GeAsPO7 (P-1)

GeAsPO7 was derived from GeP2O7 (P-1) by replacing 50% of the P by As in an ordered pattern.

We optimised the atoms and lattice with plane-wave PBEsol in GPAW, keeping the symmetry. We then ran the hybrid HSE06 (VASP) on the result. For comparison we relaxed it with the machine-learned potential SevenNet-l3i5+D3(BJ).

Computing times, on virtual CPUs of a shared server
Method | k-points | One run
PBEsol (GPAW) | 5×3×3 | 5 min on 4 CPUs
SCAN (VASP) | 5×3×3 | not given
HSE06 (VASP) | 3×2×2 | not given
SevenNet-l3i5+D3(BJ) | n/a | 1.6 s on 1 CPU
One run is the wall time to compute the 20-atom cell from scratch, at fixed geometry with those k-points, plus any analysis of its bands, orbitals and charges, which differs between methods.

The formation energy's elemental references include orthorhombic P.

data_GeAsPO7
_symmetry_space_group_name_H-M 'P-1'
_symmetry_Int_Tables_number 2
_cell_length_a 4.746
_cell_length_b 6.856
_cell_length_c 7.917
_cell_angle_alpha 88.91
_cell_angle_beta 88.24
_cell_angle_gamma 74.81
loop_
_atom_site_label
_atom_site_fract_x
_atom_site_fract_y
_atom_site_fract_z
O1 0.1972 0.0544 0.8022
O2 0.181 0.7166 0.5578
O3 0.3252 0.0307 0.3675
O4 0.2916 0.4435 0.3133
O5 0.3603 0.3241 0.6491
O6 0.0339 0.2453 0.0935
O7 0.3581 0.8432 0.0889
As1 0.1004 0.2676 0.3014
P1 0.4683 0.1306 0.7566
Ge1 0.5 0.5 0.5
Ge2 0 0 0

Property | Method and value
Band gap (eV) | PBEsol gives 3.15, HSE06 gives 5.07
Formation energy (eV/atom) | PBEsol gives −1.673, SevenNet-l3i5+D3(BJ) gives −1.662
Volume per atom (Å³) | PBEsol gives 12.42, SevenNet-l3i5+D3(BJ) gives 12.39
Bulk modulus (GPa) | SevenNet-l3i5+D3(BJ) gives 69

In PBEsol the gap is nearly direct; the valence edge is mainly O p; the conduction edge is mainly O p, O s and Ge s.

At 0 K, SevenNet-l3i5+D3(BJ) finds no imaginary vibration in a supercell of 80 atoms.